Relaxed structures: MoPd6Zn

One point defect at a time was put into MoPd6Zn: Zn vacancy; Zn-on-Pd antisite (next to 4 Mo and 8 Pd); B interstitial. The perfect cell has 32 atoms. Its lattice was held, and the atoms relaxed.

A neutral Zn vacancy in MoPd6Zn (P4/mmm), 32-atom cell, relaxed in r2SCAN:
{"group": "I4/mmm", "cell": {"a": 7.77, "c": 15.568}, "sites": [["Mo", "4d", 0, 0.5, 0.25], ["Mo", "4e", 0, 0, 0.2466], ["Pd", "8f", 0.25, 0.25, 0.25], ["Pd", "8h", 0.2481, 0.2481, 0.5], ["Pd", "16n", 0, 0.2495, 0.1266], ["Pd", "16n", 0, 0.25, 0.3722], ["Zn", "2b", 0, 0, 0.5], ["Zn", "4c", 0, 0.5, 0]]}

A neutral Zn vacancy in MoPd6Zn (P4/mmm), 32-atom cell, relaxed in PBEsol:
{"group": "I4/mmm", "cell": {"a": 7.727, "c": 15.425}, "sites": [["Mo", "4d", 0, 0.5, 0.25], ["Mo", "4e", 0, 0, 0.247], ["Pd", "8f", 0.25, 0.25, 0.25], ["Pd", "8h", 0.249, 0.249, 0.5], ["Pd", "16n", 0, 0.2492, 0.1264], ["Pd", "16n", 0, 0.2499, 0.3725], ["Zn", "2b", 0, 0, 0.5], ["Zn", "4c", 0, 0.5, 0]]}

A neutral Zn-on-Pd antisite (next to 4 Mo and 8 Pd) in MoPd6Zn (P4/mmm), 32-atom cell, relaxed in r2SCAN:
{"group": "I4/mmm", "cell": {"a": 7.77, "c": 15.568}, "sites": [["Mo", "8h", 0.245, 0.245, 0.5], ["Pd", "2b", 0, 0, 0.5], ["Pd", "4c", 0, 0.5, 0], ["Pd", "4d", 0, 0.5, 0.25], ["Pd", "4e", 0, 0, 0.2479], ["Pd", "16n", 0, 0.2479, 0.1196], ["Pd", "16n", 0, 0.2506, 0.3758], ["Zn", "2a", 0, 0, 0], ["Zn", "8f", 0.25, 0.25, 0.25]]}

A neutral Zn-on-Pd antisite (next to 4 Mo and 8 Pd) in MoPd6Zn (P4/mmm), 32-atom cell, relaxed in PBEsol:
{"group": "I4/mmm", "cell": {"a": 7.727, "c": 15.425}, "sites": [["Mo", "8h", 0.2452, 0.2452, 0], ["Pd", "2a", 0, 0, 0], ["Pd", "4c", 0, 0.5, 0], ["Pd", "4d", 0, 0.5, 0.25], ["Pd", "4e", 0, 0, 0.2519], ["Pd", "16n", 0, 0.2481, 0.3802], ["Pd", "16n", 0, 0.2505, 0.1241], ["Zn", "2b", 0, 0, 0.5], ["Zn", "8f", 0.25, 0.25, 0.25]]}

A neutral B interstitial in MoPd6Zn (P4/mmm), 32-atom cell, relaxed in r2SCAN:
{"group": "Immm", "cell": {"a": 7.77, "b": 7.77, "c": 15.568}, "sites": [["B", "2b", 0, 0.5, 0.5], ["Mo", "4g", 0, 0.2493, 0], ["Mo", "4h", 0, 0.2286, 0.5], ["Pd", "4e", 0.2356, 0, 0], ["Pd", "4f", 0.2449, 0.5, 0], ["Pd", "4i", 0, 0, 0.1254], ["Pd", "4i", 0, 0, 0.3761], ["Pd", "4j", 0, 0.5, 0.1237], ["Pd", "4j", 0, 0.5, 0.3675], ["Pd", "8m", 0.2462, 0, 0.2507], ["Pd", "16o", 0.2481, 0.2511, 0.1239], ["Zn", "8l", 0, 0.2505, 0.2489]]}

A neutral B interstitial in MoPd6Zn (P4/mmm), 32-atom cell, relaxed in PBEsol:
{"group": "Immm", "cell": {"a": 7.727, "b": 7.727, "c": 15.425}, "sites": [["B", "2b", 0, 0.5, 0.5], ["Mo", "4g", 0, 0.2493, 0], ["Mo", "4h", 0, 0.2279, 0.5], ["Pd", "4e", 0.2362, 0, 0], ["Pd", "4f", 0.2451, 0.5, 0], ["Pd", "4i", 0, 0, 0.1252], ["Pd", "4i", 0, 0, 0.3756], ["Pd", "4j", 0, 0.5, 0.1238], ["Pd", "4j", 0, 0.5, 0.3677], ["Pd", "8m", 0.2465, 0, 0.2506], ["Pd", "16o", 0.2483, 0.2511, 0.1239], ["Zn", "8l", 0, 0.2504, 0.2489]]}
